Relaxed structures: ZnSiN2

In ZnSiN2, a fraction x of the Si atoms was replaced by Ge. Every composition used one cell of 12 atoms with 3 of these sites, and the atoms and the lattice relaxed.

Zn3Si2GeN6 (C2/m), relaxed in LDA (CP2K):
{"group": "C2/m", "cell": {"a": 4.925, "b": 8.532, "c": 5.21, "beta": 108.3}, "sites": [["Ge", "2a", 0, 0, 0], ["N", "4i", 0.2233, 0.5, 0.2095], ["N", "8j", 0.2416, 0.1727, 0.207], ["Si", "4g", 0, 0.333, 0], ["Zn", "2d", 0, 0.5, 0.5], ["Zn", "4h", 0, 0.1677, 0.5]]}

Zn3SiGe2N6 (C2/m), relaxed in LDA (CP2K):
{"group": "C2/m", "cell": {"a": 5.0, "b": 8.662, "c": 5.231, "beta": 108.49}, "sites": [["Ge", "4g", 0, 0.1665, 0], ["N", "4i", 0.2493, 0, 0.2105], ["N", "8j", 0.2308, 0.3395, 0.2143], ["Si", "2b", 0, 0.5, 0], ["Zn", "2c", 0, 0, 0.5], ["Zn", "4h", 0, 0.3351, 0.5]]}
